Relaxed structures: RhPtPd2Ga2

The outermost plane of Ga on both faces of a (110) film of RhPtPd2Ga2 was replaced by Al, In or Sn. The film has 24 atoms in its cell. They relaxed, at the in-plane lattice that an earlier step gave it.

A (110) film of RhPtPd2Ga2, about 7 Å thick (on the ordered crystal's own axes), relaxed in PBEsol:
24
Lattice="5.4528 0 0 0 8.7113 0 0 0 19.1483" pbc="T T F"
Ga 3.567 4.102 6.603
Ga 4.138 8.668 6.635
Pd 0.779 4.038 6.756
Pt 1.568 8.469 6.802
Pd 5.121 6.486 7.507
Rh 2.714 2.044 7.626
Pd 2.431 6.049 7.743
Rh 5.406 1.687 7.902
Pt 4.396 4.106 8.946
Ga 1.532 3.801 9.053
Ga 0.762 8.227 9.082
Pd 3.475 8.406 9.051
Ga 4.258 1.865 10.095
Pd 0.749 5.971 10.098
Ga 3.488 6.151 10.067
Pt 1.669 1.56 10.203
Rh 2.68 3.979 11.247
Pd 5.158 8.328 11.405
Rh 5.44 3.622 11.522
Pd 2.394 7.891 11.642
Pt 4.295 5.909 12.346
Pd 3.505 1.628 12.393
Ga 0.841 1.564 12.546
Ga 1.412 5.71 12.514

A (110) film of RhPtPd2Ga2, about 7 Å thick (on the ordered crystal's own axes), with Al for the outermost Ga, relaxed in PBEsol:
24
Lattice="5.4528 0 0 0 8.7113 0 0 0 18.9443" pbc="T T F"
Al 3.603 4.058 6.567
Al 4.106 8.604 6.595
Pd 0.821 4.016 6.652
Pt 1.533 8.45 6.685
Pd 5.145 6.444 7.377
Rh 2.691 2.014 7.509
Pd 2.47 6.056 7.594
Rh 5.364 1.688 7.755
Pt 4.393 4.105 8.864
Ga 1.563 3.812 8.951
Ga 0.723 8.244 8.966
Pd 3.478 8.397 8.973
Ga 4.289 1.854 9.994
Pd 0.752 5.98 9.972
Ga 3.449 6.134 9.978
Pt 1.666 1.561 10.08
Rh 2.638 3.979 11.189
Rh 5.417 3.652 11.435
Pd 5.197 8.321 11.35
Pd 2.418 7.934 11.567
Pd 3.547 1.65 12.293
Al 1.38 5.774 12.349
Pt 4.259 5.928 12.259
Al 0.876 1.608 12.377

A (110) film of RhPtPd2Ga2, about 7 Å thick (on the ordered crystal's own axes), with In for the outermost Ga, relaxed in PBEsol:
24
Lattice="5.4528 0 0 0 8.7113 0 0 0 18.9443" pbc="T T F"
In 3.63 4.118 6.202
In 4.15 8.649 6.244
Pd 0.875 4.031 6.625
Pt 1.466 8.477 6.679
Pd 5.143 6.415 7.438
Rh 2.68 2.02 7.545
Pd 2.416 6.097 7.654
Rh 5.418 1.739 7.818
Pt 4.359 4.109 8.819
Pd 3.486 8.417 8.907
Ga 1.5 3.803 8.96
Ga 0.766 8.217 8.991
Ga 4.227 1.863 9.984
Pd 0.76 5.961 10.037
Ga 3.493 6.16 9.953
Pt 1.633 1.557 10.125
Rh 2.692 3.927 11.127
Pd 5.143 8.281 11.29
Rh 5.406 3.646 11.4
Pd 2.416 7.963 11.506
Pd 3.601 1.635 12.319
Pt 4.192 5.901 12.265
In 0.904 1.549 12.742
In 1.424 5.729 12.701

A (110) film of RhPtPd2Ga2, about 7 Å thick (on the ordered crystal's own axes), with Sn for the outermost Ga, relaxed in PBEsol:
24
Lattice="5.4528 0 0 0 8.7113 0 0 0 18.9443" pbc="T T F"
Sn 3.613 4.103 6.216
Sn 4.159 8.693 6.283
Pd 0.856 4.039 6.617
Pt 1.5 8.466 6.659
Pd 5.133 6.448 7.428
Rh 2.68 2.035 7.543
Pd 2.411 6.077 7.658
Rh 5.44 1.716 7.799
Pt 4.351 4.098 8.791
Pd 3.484 8.403 8.912
Ga 1.483 3.802 8.98
Ga 0.779 8.236 8.988
Ga 4.21 1.865 9.964
Pd 0.758 5.974 10.033
Ga 3.506 6.141 9.957
Pt 1.625 1.568 10.154
Rh 2.714 3.95 11.145
Pd 5.137 8.301 11.286
Rh 5.406 3.631 11.402
Pd 2.407 7.929 11.517
Pd 3.582 1.627 12.327
Pt 4.226 5.912 12.285
Sn 0.887 1.563 12.728
Sn 1.432 5.685 12.661
